Relaxed structures: SnTe3

The crystal structure of SnTe3 was changed from P4/nmm to P21/m or Cmcm. The composition was held, and the atoms and the lattice relaxed within each structure's symmetry.

SnTe3 (P4/nmm), started as P4/nmm, relaxed in r2SCAN+rVV10 (our DFT code):
{"group": "P4/nmm", "origin": 2, "cell": {"a": 4.407, "c": 13.03}, "sites": [["Sn", "2c", 0.25, 0.25, 0.3747], ["Te", "2c", 0.25, 0.25, 0.133], ["Te", "2c", 0.25, 0.25, 0.6087], ["Te", "2c", 0.25, 0.25, 0.8695]]}

SnTe3 (P4/nmm), started as P4/nmm, relaxed in rVV10 (our DFT code):
{"group": "P4/nmm", "origin": 2, "cell": {"a": 4.518, "c": 13.189}, "sites": [["Sn", "2c", 0.25, 0.25, 0.3751], ["Te", "2c", 0.25, 0.25, 0.1304], ["Te", "2c", 0.25, 0.25, 0.6115], ["Te", "2c", 0.25, 0.25, 0.8708]]}

SnTe3 (P4/nmm), started as P4/nmm, relaxed in BEEF-vdW (VASP):
{"group": "P4/nmm", "origin": 2, "cell": {"a": 4.504, "c": 13.314}, "sites": [["Sn", "2c", 0.25, 0.25, 0.3754], ["Te", "2c", 0.25, 0.25, 0.1313], ["Te", "2c", 0.25, 0.25, 0.6087], ["Te", "2c", 0.25, 0.25, 0.8697]]}

SnTe3 (P4/nmm), started as P4/nmm, relaxed in vdW-DF-cx (VASP):
{"group": "P4/nmm", "origin": 2, "cell": {"a": 4.418, "c": 12.842}, "sites": [["Sn", "2c", 0.25, 0.25, 0.3738], ["Te", "2c", 0.25, 0.25, 0.1299], ["Te", "2c", 0.25, 0.25, 0.6117], ["Te", "2c", 0.25, 0.25, 0.8708]]}

SnTe3 (P4/nmm), started as P4/nmm, relaxed in LDA (CP2K):
{"group": "P4/nmm", "origin": 2, "cell": {"a": 4.396, "c": 12.736}, "sites": [["Sn", "2c", 0.25, 0.25, 0.3753], ["Te", "2c", 0.25, 0.25, 0.1314], ["Te", "2c", 0.25, 0.25, 0.6127], ["Te", "2c", 0.25, 0.25, 0.8716]]}

SnTe3 (Cmcm), unstable to distortion according to a learned potential, relaxed in r2SCAN+rVV10 (our DFT code):
{"group": "Cmcm", "cell": {"a": 4.351, "b": 26.877, "c": 4.354}, "sites": [["Sn", "4c", 0, 0.1874, 0.75], ["Te", "4c", 0, 0.0707, 0.75], ["Te", "4c", 0, 0.3017, 0.75], ["Te", "4c", 0, 0.4345, 0.75]]}

SnTe3 (Cmcm), unstable to distortion according to a learned potential, relaxed in rVV10 (our DFT code) (doubtful: it relaxed to a cell whose proportions differ from the given one's by over 8%):
{"group": "Cmcm", "cell": {"a": 4.568, "b": 25.859, "c": 4.522}, "sites": [["Sn", "4c", 0, 0.1867, 0.25], ["Te", "4c", 0, 0.0676, 0.25], ["Te", "4c", 0, 0.3117, 0.25], ["Te", "4c", 0, 0.4355, 0.25]]}

SnTe3 (Cmcm), unstable to distortion according to a learned potential, relaxed in BEEF-vdW (VASP):
{"group": "Cmcm", "cell": {"a": 4.445, "b": 27.742, "c": 4.446}, "sites": [["Sn", "4c", 0, 0.1883, 0.75], ["Te", "4c", 0, 0.0716, 0.75], ["Te", "4c", 0, 0.3009, 0.75], ["Te", "4c", 0, 0.433, 0.75]]}

SnTe3 (Cmcm), unstable to distortion according to a learned potential, relaxed in vdW-DF-cx (VASP) (doubtful: it relaxed to a cell whose proportions differ from the given one's by over 8%):
{"group": "Cmcm", "cell": {"a": 4.457, "b": 24.933, "c": 4.431}, "sites": [["Sn", "4c", 0, 0.1864, 0.25], ["Te", "4c", 0, 0.0655, 0.25], ["Te", "4c", 0, 0.3126, 0.25], ["Te", "4c", 0, 0.4383, 0.25]]}

SnTe3 (Cmcm), unstable to distortion according to a learned potential, relaxed in LDA (CP2K) (doubtful: it relaxed to a cell whose proportions differ from the given one's by over 8%):
{"group": "Cmcm", "cell": {"a": 4.421, "b": 24.919, "c": 4.413}, "sites": [["Sn", "4c", 0, 0.1865, 0.25], ["Te", "4c", 0, 0.067, 0.25], ["Te", "4c", 0, 0.3115, 0.25], ["Te", "4c", 0, 0.437, 0.25]]}
